Relaxed structures: GaAlAs2

Biaxial strain was applied to GaAlAs2 in the (0001) plane. Positive strain is tensile. The atoms and the rest of the lattice relaxed, so that the only stress is the imposed one.

GaAlAs2 (P3m1), +1.5% biaxial strain in the (0001) plane, relaxed in PBEsol (GPAW):
{"group": "P3m1", "cell": {"a": 4.07, "c": 19.677}, "sites": [["Al", "1a", 0, 0, 0.1676], ["Al", "1a", 0, 0, 0.5003], ["Al", "1c", "2/3", "1/3", 0.3338], ["As", "1a", 0, 0, 0.042], ["As", "1a", 0, 0, 0.3746], ["As", "1a", 0, 0, 0.7078], ["As", "1c", "2/3", "1/3", 0.2082], ["As", "1c", "2/3", "1/3", 0.5406], ["As", "1c", "2/3", "1/3", 0.8747], ["Ga", "1a", 0, 0, 0.8336], ["Ga", "1c", "2/3", "1/3", 0.0005], ["Ga", "1c", "2/3", "1/3", 0.6665]]}

GaAlAs2 (P3m1), +3% biaxial strain in the (0001) plane, relaxed in PBEsol (GPAW):
{"group": "P3m1", "cell": {"a": 4.131, "c": 19.558}, "sites": [["Al", "1a", 0, 0, 0.1682], ["Al", "1a", 0, 0, 0.5006], ["Al", "1c", "2/3", "1/3", 0.3343], ["As", "1a", 0, 0, 0.0417], ["As", "1a", 0, 0, 0.374], ["As", "1a", 0, 0, 0.7073], ["As", "1c", "2/3", "1/3", 0.2077], ["As", "1c", "2/3", "1/3", 0.5399], ["As", "1c", "2/3", "1/3", 0.8743], ["Ga", "1a", 0, 0, 0.8341], ["Ga", "1c", "2/3", "1/3", 0.0011], ["Ga", "1c", "2/3", "1/3", 0.6669]]}

GaAlAs2 (P3m1), +4.5% biaxial strain in the (0001) plane, relaxed in PBEsol (GPAW):
{"group": "P3m1", "cell": {"a": 4.191, "c": 19.441}, "sites": [["Al", "1a", 0, 0, 0.1688], ["Al", "1a", 0, 0, 0.501], ["Al", "1c", "2/3", "1/3", 0.3347], ["As", "1a", 0, 0, 0.0414], ["As", "1a", 0, 0, 0.3735], ["As", "1a", 0, 0, 0.7068], ["As", "1c", "2/3", "1/3", 0.2073], ["As", "1c", "2/3", "1/3", 0.5393], ["As", "1c", "2/3", "1/3", 0.8738], ["Ga", "1a", 0, 0, 0.8346], ["Ga", "1c", "2/3", "1/3", 0.0016], ["Ga", "1c", "2/3", "1/3", 0.6672]]}

GaAlAs2 (P3m1), +4.5% biaxial strain in the (0001) plane, other dimensions held, relaxed in PBEsol (GPAW):
{"group": "P3m1", "cell": {"a": 4.191, "c": 19.807}, "sites": [["Al", "1a", 0, 0, 0.1682], ["Al", "1a", 0, 0, 0.5005], ["Al", "1c", "2/3", "1/3", 0.3342], ["As", "1a", 0, 0, 0.0418], ["As", "1a", 0, 0, 0.374], ["As", "1a", 0, 0, 0.7073], ["As", "1c", "2/3", "1/3", 0.2078], ["As", "1c", "2/3", "1/3", 0.5399], ["As", "1c", "2/3", "1/3", 0.8743], ["Ga", "1a", 0, 0, 0.8341], ["Ga", "1c", "2/3", "1/3", 0.0011], ["Ga", "1c", "2/3", "1/3", 0.6668]]}
